Relaxed structures: GaAl3P2Sb2

In GaAl3P2Sb2, every Sb atom was replaced by As or Bi. Each began in the structure of GaAl3P2Sb2, and the atoms and the lattice relaxed within its symmetry.

GaAl3P2Sb2 (R3m), relaxed in LDA (VASP):
{"group": "R3m", "cell": {"a": 4.082, "c": 40.155}, "sites": [["Al", "3a", 0, 0, 0.0004], ["Al", "3a", 0, 0, 0.2583], ["Al", "3a", 0, 0, 0.5], ["Ga", "3a", 0, 0, 0.7423], ["P", "3a", 0, 0, 0.059], ["P", "3a", 0, 0, 0.3169], ["Sb", "3a", 0, 0, 0.5655], ["Sb", "3a", 0, 0, 0.8076]]}

GaAl3P2Sb2 (R3m), relaxed in N12 (VASP):
{"group": "R3m", "cell": {"a": 4.069, "c": 40.077}, "sites": [["Al", "3a", 0, 0, 0.0002], ["Al", "3a", 0, 0, 0.4996], ["Al", "3a", 0, 0, 0.7415], ["Ga", "3a", 0, 0, 0.2578], ["P", "3a", 0, 0, 0.6832], ["P", "3a", 0, 0, 0.9418], ["Sb", "3a", 0, 0, 0.1919], ["Sb", "3a", 0, 0, 0.4341]]}

GaAl3P2Sb2 (R3m), relaxed in r2SCAN+SOC (our DFT code):
{"group": "R3m", "cell": {"a": 4.116, "c": 40.453}, "sites": [["Al", "3a", 0, 0, 0.4999], ["Al", "3a", 0, 0, 0.7421], ["Al", "3a", 0, 0, 0.9998], ["Ga", "3a", 0, 0, 0.2572], ["P", "3a", 0, 0, 0.6835], ["P", "3a", 0, 0, 0.9412], ["Sb", "3a", 0, 0, 0.1918], ["Sb", "3a", 0, 0, 0.4344]]}

GaAl3P2Sb2 (R3m), relaxed in r2SCANh (our DFT code):
{"group": "R3m", "cell": {"a": 4.107, "c": 40.391}, "sites": [["Al", "3a", 0, 0, 0.0002], ["Al", "3a", 0, 0, 0.2578], ["Al", "3a", 0, 0, 0.5001], ["Ga", "3a", 0, 0, 0.7429], ["P", "3a", 0, 0, 0.0588], ["P", "3a", 0, 0, 0.3165], ["Sb", "3a", 0, 0, 0.5655], ["Sb", "3a", 0, 0, 0.8082]]}

GaAl3P2Sb2 (R3m), relaxed in PBEsol+D3 (SIESTA):
{"group": "R3m", "cell": {"a": 4.106, "c": 40.351}, "sites": [["Al", "3a", 0, 0, 0.0001], ["Al", "3a", 0, 0, 0.2581], ["Al", "3a", 0, 0, 0.5002], ["Ga", "3a", 0, 0, 0.7425], ["P", "3a", 0, 0, 0.0587], ["P", "3a", 0, 0, 0.3169], ["Sb", "3a", 0, 0, 0.5656], ["Sb", "3a", 0, 0, 0.8079]]}

GaAl3P2As2 (R3m), relaxed in r2SCAN (our DFT code):
{"group": "R3m", "cell": {"a": 3.941, "c": 38.604}, "sites": [["Al", "3a", 0, 0, 0.5001], ["Al", "3a", 0, 0, 0.7477], ["Al", "3a", 0, 0, 0.9999], ["As", "3a", 0, 0, 0.1887], ["As", "3a", 0, 0, 0.4366], ["Ga", "3a", 0, 0, 0.2522], ["P", "3a", 0, 0, 0.6862], ["P", "3a", 0, 0, 0.9385]]}

GaAl3P2As2 (R3m), relaxed in PBEsol (our DFT code):
{"group": "R3m", "cell": {"a": 3.936, "c": 38.557}, "sites": [["Al", "3a", 0, 0, 0.5001], ["Al", "3a", 0, 0, 0.7475], ["Al", "3a", 0, 0, 0.9999], ["As", "3a", 0, 0, 0.1889], ["As", "3a", 0, 0, 0.4365], ["Ga", "3a", 0, 0, 0.2524], ["P", "3a", 0, 0, 0.6861], ["P", "3a", 0, 0, 0.9385]]}

GaAl3P2As2 (R3m), relaxed in LDA (VASP):
{"group": "R3m", "cell": {"a": 3.913, "c": 38.338}, "sites": [["Al", "3a", 0, 0, 0.5002], ["Al", "3a", 0, 0, 0.7476], ["Al", "3a", 0, 0, 0.9998], ["As", "3a", 0, 0, 0.189], ["As", "3a", 0, 0, 0.4366], ["Ga", "3a", 0, 0, 0.2524], ["P", "3a", 0, 0, 0.686], ["P", "3a", 0, 0, 0.9384]]}

GaAl3P2As2 (R3m), relaxed in N12 (VASP):
{"group": "R3m", "cell": {"a": 3.901, "c": 38.236}, "sites": [["Al", "3a", 0, 0, 0.2527], ["Al", "3a", 0, 0, 0.5001], ["Al", "3a", 0, 0, 0.9999], ["As", "3a", 0, 0, 0.5636], ["As", "3a", 0, 0, 0.8113], ["Ga", "3a", 0, 0, 0.7475], ["P", "3a", 0, 0, 0.0611], ["P", "3a", 0, 0, 0.3139]]}

GaAl3P2As2 (R3m), relaxed in r2SCAN+SOC (our DFT code):
{"group": "R3m", "cell": {"a": 3.941, "c": 38.603}, "sites": [["Al", "3a", 0, 0, 0.5001], ["Al", "3a", 0, 0, 0.7477], ["Al", "3a", 0, 0, 0.9999], ["As", "3a", 0, 0, 0.1887], ["As", "3a", 0, 0, 0.4366], ["Ga", "3a", 0, 0, 0.2522], ["P", "3a", 0, 0, 0.6862], ["P", "3a", 0, 0, 0.9385]]}

GaAl3P2As2 (R3m), relaxed in r2SCANh (our DFT code):
{"group": "R3m", "cell": {"a": 3.934, "c": 38.555}, "sites": [["Al", "3a", 0, 0, 0.0001], ["Al", "3a", 0, 0, 0.2523], ["Al", "3a", 0, 0, 0.4999], ["As", "3a", 0, 0, 0.5634], ["As", "3a", 0, 0, 0.8113], ["Ga", "3a", 0, 0, 0.7478], ["P", "3a", 0, 0, 0.0615], ["P", "3a", 0, 0, 0.3138]]}

GaAl3P2As2 (R3m), relaxed in HSE06 (our DFT code):
{"group": "R3m", "cell": {"a": 3.944, "c": 38.641}, "sites": [["Al", "3a", 0, 0, 0.2524], ["Al", "3a", 0, 0, 0.4999], ["Al", "3a", 0, 0, 0], ["As", "3a", 0, 0, 0.5635], ["As", "3a", 0, 0, 0.8113], ["Ga", "3a", 0, 0, 0.7477], ["P", "3a", 0, 0, 0.0613], ["P", "3a", 0, 0, 0.3138]]}

GaAl3P2As2 (R3m), relaxed in PBEsol+D3 (SIESTA):
{"group": "R3m", "cell": {"a": 3.938, "c": 38.579}, "sites": [["Al", "3a", 0, 0, 0], ["Al", "3a", 0, 0, 0.5001], ["Al", "3a", 0, 0, 0.7474], ["As", "3a", 0, 0, 0.1889], ["As", "3a", 0, 0, 0.4365], ["Ga", "3a", 0, 0, 0.2525], ["P", "3a", 0, 0, 0.686], ["P", "3a", 0, 0, 0.9387]]}

GaAl3P2Bi2 (R3m), relaxed in PBEsol (our DFT code):
{"group": "R3m", "cell": {"a": 4.164, "c": 41.096}, "sites": [["Al", "3a", 0, 0, 0.0003], ["Al", "3a", 0, 0, 0.2602], ["Al", "3a", 0, 0, 0.5003], ["Bi", "3a", 0, 0, 0.5663], ["Bi", "3a", 0, 0, 0.8067], ["Ga", "3a", 0, 0, 0.7405], ["P", "3a", 0, 0, 0.0579], ["P", "3a", 0, 0, 0.3178]]}

GaAl3P2Bi2 (R3m), relaxed in LDA (VASP):
{"group": "R3m", "cell": {"a": 4.142, "c": 40.961}, "sites": [["Al", "3a", 0, 0, 0.4998], ["Al", "3a", 0, 0, 0.7395], ["Al", "3a", 0, 0, 0.9996], ["Bi", "3a", 0, 0, 0.1936], ["Bi", "3a", 0, 0, 0.4338], ["Ga", "3a", 0, 0, 0.2597], ["P", "3a", 0, 0, 0.682], ["P", "3a", 0, 0, 0.942]]}

GaAl3P2Bi2 (R3m), relaxed in N12 (VASP):
{"group": "R3m", "cell": {"a": 4.137, "c": 40.984}, "sites": [["Al", "3a", 0, 0, 0.0001], ["Al", "3a", 0, 0, 0.2609], ["Al", "3a", 0, 0, 0.5006], ["Bi", "3a", 0, 0, 0.5666], ["Bi", "3a", 0, 0, 0.8068], ["Ga", "3a", 0, 0, 0.7399], ["P", "3a", 0, 0, 0.0573], ["P", "3a", 0, 0, 0.3179]]}

GaAl3P2Bi2 (R3m), relaxed in r2SCAN+SOC (our DFT code):
{"group": "R3m", "cell": {"a": 4.172, "c": 41.22}, "sites": [["Al", "3a", 0, 0, 0.0004], ["Al", "3a", 0, 0, 0.2599], ["Al", "3a", 0, 0, 0.5003], ["Bi", "3a", 0, 0, 0.5662], ["Bi", "3a", 0, 0, 0.8071], ["Ga", "3a", 0, 0, 0.7407], ["P", "3a", 0, 0, 0.0579], ["P", "3a", 0, 0, 0.3174]]}

GaAl3P2Bi2 (R3m), relaxed in HSE06 (our DFT code):
{"group": "R3m", "cell": {"a": 4.171, "c": 41.102}, "sites": [["Al", "3a", 0, 0, 0], ["Al", "3a", 0, 0, 0.4997], ["Al", "3a", 0, 0, 0.7406], ["Bi", "3a", 0, 0, 0.1924], ["Bi", "3a", 0, 0, 0.4337], ["Ga", "3a", 0, 0, 0.2585], ["P", "3a", 0, 0, 0.6828], ["P", "3a", 0, 0, 0.9424]]}

GaAl3P2Bi2 (R3m), relaxed in PBEsol+D3 (SIESTA):
{"group": "R3m", "cell": {"a": 4.165, "c": 41.089}, "sites": [["Al", "3a", 0, 0, 0.4996], ["Al", "3a", 0, 0, 0.7397], ["Al", "3a", 0, 0, 0.9999], ["Bi", "3a", 0, 0, 0.1933], ["Bi", "3a", 0, 0, 0.4336], ["Ga", "3a", 0, 0, 0.2596], ["P", "3a", 0, 0, 0.6821], ["P", "3a", 0, 0, 0.9422]]}

GaAl3P2As2 (R3m), held on the lattice of GaAl3P2Sb2, relaxed in r2SCAN (our DFT code):
{"group": "R3m", "cell": {"a": 4.116, "c": 40.45}, "sites": [["Al", "3a", 0, 0, 0.5001], ["Al", "3a", 0, 0, 0.7477], ["Al", "3a", 0, 0, 0], ["As", "3a", 0, 0, 0.1884], ["As", "3a", 0, 0, 0.4363], ["Ga", "3a", 0, 0, 0.2521], ["P", "3a", 0, 0, 0.6865], ["P", "3a", 0, 0, 0.9389]]}

GaAl3P2As2 (R3m), held on the lattice of GaAl3P2Sb2, relaxed in PBEsol (our DFT code):
{"group": "R3m", "cell": {"a": 4.104, "c": 40.359}, "sites": [["Al", "3a", 0, 0, 0.5001], ["Al", "3a", 0, 0, 0.7475], ["Al", "3a", 0, 0, 0.9999], ["As", "3a", 0, 0, 0.1886], ["As", "3a", 0, 0, 0.4363], ["Ga", "3a", 0, 0, 0.2523], ["P", "3a", 0, 0, 0.6863], ["P", "3a", 0, 0, 0.9389]]}

GaAl3P2As2 (R3m), held on the lattice of GaAl3P2Sb2, relaxed in LDA (VASP):
{"group": "R3m", "cell": {"a": 4.082, "c": 40.15}, "sites": [["Al", "3a", 0, 0, 0.0002], ["Al", "3a", 0, 0, 0.2524], ["Al", "3a", 0, 0, 0.4998], ["As", "3a", 0, 0, 0.5636], ["As", "3a", 0, 0, 0.8113], ["Ga", "3a", 0, 0, 0.7478], ["P", "3a", 0, 0, 0.0613], ["P", "3a", 0, 0, 0.3137]]}

GaAl3P2As2 (R3m), held on the lattice of GaAl3P2Sb2, relaxed in N12 (VASP):
{"group": "R3m", "cell": {"a": 4.069, "c": 40.082}, "sites": [["Al", "3a", 0, 0, 0.2529], ["Al", "3a", 0, 0, 0.5003], ["Al", "3a", 0, 0, 0.9997], ["As", "3a", 0, 0, 0.5641], ["As", "3a", 0, 0, 0.8116], ["Ga", "3a", 0, 0, 0.7472], ["P", "3a", 0, 0, 0.0605], ["P", "3a", 0, 0, 0.3137]]}

GaAl3P2As2 (R3m), held on the lattice of GaAl3P2Sb2, relaxed in r2SCAN+SOC (our DFT code):
{"group": "R3m", "cell": {"a": 4.116, "c": 40.453}, "sites": [["Al", "3a", 0, 0, 0], ["Al", "3a", 0, 0, 0.2523], ["Al", "3a", 0, 0, 0.4999], ["As", "3a", 0, 0, 0.5637], ["As", "3a", 0, 0, 0.8116], ["Ga", "3a", 0, 0, 0.7479], ["P", "3a", 0, 0, 0.0611], ["P", "3a", 0, 0, 0.3135]]}

GaAl3P2As2 (R3m), held on the lattice of GaAl3P2Sb2, relaxed in r2SCANh (our DFT code):
{"group": "R3m", "cell": {"a": 4.107, "c": 40.39}, "sites": [["Al", "3a", 0, 0, 0.0001], ["Al", "3a", 0, 0, 0.2523], ["Al", "3a", 0, 0, 0.4999], ["As", "3a", 0, 0, 0.5636], ["As", "3a", 0, 0, 0.8115], ["Ga", "3a", 0, 0, 0.7479], ["P", "3a", 0, 0, 0.0612], ["P", "3a", 0, 0, 0.3135]]}

GaAl3P2As2 (R3m), held on the lattice of GaAl3P2Sb2, relaxed in HSE06 (our DFT code):
{"group": "R3m", "cell": {"a": 4.113, "c": 40.446}, "sites": [["Al", "3a", 0, 0, 0.2524], ["Al", "3a", 0, 0, 0.5], ["Al", "3a", 0, 0, 0], ["As", "3a", 0, 0, 0.5637], ["As", "3a", 0, 0, 0.8116], ["Ga", "3a", 0, 0, 0.7477], ["P", "3a", 0, 0, 0.061], ["P", "3a", 0, 0, 0.3136]]}

GaAl3P2As2 (R3m), held on the lattice of GaAl3P2Sb2, relaxed in PBEsol+D3 (SIESTA):
{"group": "R3m", "cell": {"a": 4.106, "c": 40.349}, "sites": [["Al", "3a", 0, 0, 0], ["Al", "3a", 0, 0, 0.5], ["Al", "3a", 0, 0, 0.7475], ["As", "3a", 0, 0, 0.1886], ["As", "3a", 0, 0, 0.4363], ["Ga", "3a", 0, 0, 0.2523], ["P", "3a", 0, 0, 0.6863], ["P", "3a", 0, 0, 0.939]]}
